Relaxed structures: SrBaHfZrO6

In SrBaHfZrO6, every Zr atom was replaced by Ti or Sn. Each began in the structure of SrBaHfZrO6, and the atoms and the lattice relaxed within its symmetry.

SrBaHfZrO6 (P4/mmm), relaxed in r2SCAN (VASP):
{"group": "P4/mmm", "cell": {"a": 4.156, "c": 16.626}, "sites": [["Ba", "1a", 0, 0, 0], ["Ba", "1b", 0, 0, 0.5], ["Hf", "2h", 0.5, 0.5, 0.1257], ["O", "1c", 0.5, 0.5, 0], ["O", "1d", 0.5, 0.5, 0.5], ["O", "2h", 0.5, 0.5, 0.248], ["O", "4i", 0, 0.5, 0.1272], ["O", "4i", 0, 0.5, 0.3708], ["Sr", "2g", 0, 0, 0.2481], ["Zr", "2h", 0.5, 0.5, 0.3724]]}

SrBaHfZrO6 (P4/mmm), relaxed in PBEsol (VASP):
{"group": "P4/mmm", "cell": {"a": 4.139, "c": 16.558}, "sites": [["Ba", "1a", 0, 0, 0], ["Ba", "1b", 0, 0, 0.5], ["Hf", "2h", 0.5, 0.5, 0.1256], ["O", "1c", 0.5, 0.5, 0], ["O", "1d", 0.5, 0.5, 0.5], ["O", "2h", 0.5, 0.5, 0.2484], ["O", "4i", 0, 0.5, 0.1271], ["O", "4i", 0, 0.5, 0.3713], ["Sr", "2g", 0, 0, 0.2485], ["Zr", "2h", 0.5, 0.5, 0.3728]]}

SrBaHfTiO6 (P4/mmm), unstable to distortion according to a learned potential, relaxed in r2SCAN (VASP):
{"group": "P4/mmm", "cell": {"a": 4.062, "c": 16.122}, "sites": [["Ba", "1a", 0, 0, 0], ["Ba", "1b", 0, 0, 0.5], ["Hf", "2h", 0.5, 0.5, 0.1306], ["O", "1c", 0.5, 0.5, 0], ["O", "1d", 0.5, 0.5, 0.5], ["O", "2h", 0.5, 0.5, 0.2588], ["O", "4i", 0, 0.5, 0.1325], ["O", "4i", 0, 0.5, 0.3752], ["Sr", "2g", 0, 0, 0.2605], ["Ti", "2h", 0.5, 0.5, 0.3767]]}

SrBaHfTiO6 (P4/mmm), unstable to distortion according to a learned potential, relaxed in PBEsol (VASP):
{"group": "P4/mmm", "cell": {"a": 4.045, "c": 16.048}, "sites": [["Ba", "1a", 0, 0, 0], ["Ba", "1b", 0, 0, 0.5], ["Hf", "2h", 0.5, 0.5, 0.1305], ["O", "1c", 0.5, 0.5, 0], ["O", "1d", 0.5, 0.5, 0.5], ["O", "2h", 0.5, 0.5, 0.2591], ["O", "4i", 0, 0.5, 0.1323], ["O", "4i", 0, 0.5, 0.3757], ["Sr", "2g", 0, 0, 0.261], ["Ti", "2h", 0.5, 0.5, 0.3771]]}

SrBaHfSnO6 (P4/mmm), relaxed in r2SCAN (VASP):
{"group": "P4/mmm", "cell": {"a": 4.123, "c": 16.431}, "sites": [["Ba", "1a", 0, 0, 0], ["Ba", "1b", 0, 0, 0.5], ["Hf", "2h", 0.5, 0.5, 0.1273], ["O", "1c", 0.5, 0.5, 0], ["O", "1d", 0.5, 0.5, 0.5], ["O", "2h", 0.5, 0.5, 0.2514], ["O", "4i", 0, 0.5, 0.1285], ["O", "4i", 0, 0.5, 0.3721], ["Sn", "2h", 0.5, 0.5, 0.3742], ["Sr", "2g", 0, 0, 0.2517]]}

SrBaHfSnO6 (P4/mmm), relaxed in PBEsol (VASP):
{"group": "P4/mmm", "cell": {"a": 4.114, "c": 16.383}, "sites": [["Ba", "1a", 0, 0, 0], ["Ba", "1b", 0, 0, 0.5], ["Hf", "2h", 0.5, 0.5, 0.1269], ["O", "1c", 0.5, 0.5, 0], ["O", "1d", 0.5, 0.5, 0.5], ["O", "2h", 0.5, 0.5, 0.251], ["O", "4i", 0, 0.5, 0.1279], ["O", "4i", 0, 0.5, 0.3718], ["Sn", "2h", 0.5, 0.5, 0.3742], ["Sr", "2g", 0, 0, 0.2515]]}

SrBaHfTiO6 (P4/mmm), held on the lattice of SrBaHfZrO6, relaxed in r2SCAN (VASP):
{"group": "P4/mmm", "cell": {"a": 4.156, "c": 16.626}, "sites": [["Ba", "1a", 0, 0, 0], ["Ba", "1b", 0, 0, 0.5], ["Hf", "2h", 0.5, 0.5, 0.1307], ["O", "1c", 0.5, 0.5, 0], ["O", "1d", 0.5, 0.5, 0.5], ["O", "2h", 0.5, 0.5, 0.2592], ["O", "4i", 0, 0.5, 0.1322], ["O", "4i", 0, 0.5, 0.375], ["Sr", "2g", 0, 0, 0.262], ["Ti", "2h", 0.5, 0.5, 0.3761]]}

SrBaHfTiO6 (P4/mmm), held on the lattice of SrBaHfZrO6, relaxed in PBEsol (VASP):
{"group": "P4/mmm", "cell": {"a": 4.139, "c": 16.557}, "sites": [["Ba", "1a", 0, 0, 0], ["Ba", "1b", 0, 0, 0.5], ["Hf", "2h", 0.5, 0.5, 0.1305], ["O", "1c", 0.5, 0.5, 0], ["O", "1d", 0.5, 0.5, 0.5], ["O", "2h", 0.5, 0.5, 0.2595], ["O", "4i", 0, 0.5, 0.1318], ["O", "4i", 0, 0.5, 0.3756], ["Sr", "2g", 0, 0, 0.2628], ["Ti", "2h", 0.5, 0.5, 0.3765]]}
